Relaxed structures: Au2Co2TeO6

Biaxial strain was applied to Au2Co2TeO6 in the (010) plane. Positive strain is tensile. Indices refer to the conventional cell of the ordered crystal (C2/m). The atoms and the rest of the lattice relaxed, so that the only stress is the imposed one.

Au2Co2TeO6 (C2/m), +1.5% biaxial strain in the (010) plane, spin-polarized, relaxed in r2SCAN (VASP):
{"group": "C2/m", "cell": {"a": 5.429, "b": 9.177, "c": 6.431, "beta": 103.86}, "sites": [["Au", "4g", 0, 0.1628, 0], ["Co", "4h", 0, 0.34, 0.5], ["O", "4i", 0.1506, 0.5, 0.3476], ["O", "8j", 0.1039, 0.1604, 0.332], ["Te", "2c", 0, 0, 0.5]]}

Au2Co2TeO6 (C2/m), +1.5% biaxial strain in the (010) plane, spin-polarized, relaxed in PBEsol (VASP):
{"group": "C2/m", "cell": {"a": 5.466, "b": 8.899, "c": 6.406, "beta": 104.33}, "sites": [["Au", "4g", 0, 0.1669, 0], ["Co", "4h", 0, 0.3486, 0.5], ["O", "4i", 0.1447, 0.5, 0.338], ["O", "8j", 0.1106, 0.167, 0.3298], ["Te", "2c", 0, 0, 0.5]]}

Au2Co2TeO6 (C2/m), +3% biaxial strain in the (010) plane, spin-polarized, relaxed in r2SCAN (VASP):
{"group": "C2/m", "cell": {"a": 5.509, "b": 9.088, "c": 6.526, "beta": 103.86}, "sites": [["Au", "4g", 0, 0.1633, 0], ["Co", "4h", 0, 0.3405, 0.5], ["O", "4i", 0.1535, 0.5, 0.3522], ["O", "8j", 0.1009, 0.1609, 0.3309], ["Te", "2c", 0, 0, 0.5]]}

Au2Co2TeO6 (C2/m), +3% biaxial strain in the (010) plane, spin-polarized, relaxed in PBEsol (VASP):
{"group": "C2/m", "cell": {"a": 5.547, "b": 8.799, "c": 6.501, "beta": 104.33}, "sites": [["Au", "4g", 0, 0.1676, 0], ["Co", "4h", 0, 0.3496, 0.5], ["O", "4i", 0.1482, 0.5, 0.3421], ["O", "8j", 0.1076, 0.1677, 0.3285], ["Te", "2c", 0, 0, 0.5]]}

Au2Co2TeO6 (C2/m), +4.5% biaxial strain in the (010) plane, spin-polarized, relaxed in r2SCAN (VASP):
{"group": "C2/m", "cell": {"a": 5.589, "b": 9.013, "c": 6.621, "beta": 103.86}, "sites": [["Au", "4g", 0, 0.1635, 0], ["Co", "4h", 0, 0.3407, 0.5], ["O", "4i", 0.1562, 0.5, 0.3569], ["O", "8j", 0.0971, 0.1613, 0.3299], ["Te", "2c", 0, 0, 0.5]]}

Au2Co2TeO6 (C2/m), +4.5% biaxial strain in the (010) plane, spin-polarized, relaxed in PBEsol (VASP):
{"group": "C2/m", "cell": {"a": 5.628, "b": 8.715, "c": 6.595, "beta": 104.33}, "sites": [["Au", "4g", 0, 0.1681, 0], ["Co", "4h", 0, 0.3503, 0.5], ["O", "4i", 0.1513, 0.5, 0.3468], ["O", "8j", 0.1034, 0.1684, 0.3273], ["Te", "2c", 0, 0, 0.5]]}

Au2Co2TeO6 (C2/m), +4.5% biaxial strain in the (010) plane, other dimensions held, spin-polarized, relaxed in r2SCAN (VASP):
{"group": "C2/m", "cell": {"a": 5.589, "b": 9.276, "c": 6.621, "beta": 103.86}, "sites": [["Au", "4g", 0, 0.1604, 0], ["Co", "4h", 0, 0.3392, 0.5], ["O", "4i", 0.155, 0.5, 0.3614], ["O", "8j", 0.0945, 0.1596, 0.3302], ["Te", "2c", 0, 0, 0.5]]}

Au2Co2TeO6 (C2/m), +4.5% biaxial strain in the (010) plane, other dimensions held, spin-polarized, relaxed in PBEsol (VASP):
{"group": "C2/m", "cell": {"a": 5.628, "b": 9.008, "c": 6.595, "beta": 104.33}, "sites": [["Au", "4g", 0, 0.1653, 0], ["Co", "4h", 0, 0.3468, 0.5], ["O", "4i", 0.1466, 0.5, 0.354], ["O", "8j", 0.1003, 0.1667, 0.3279], ["Te", "2c", 0, 0, 0.5]]}
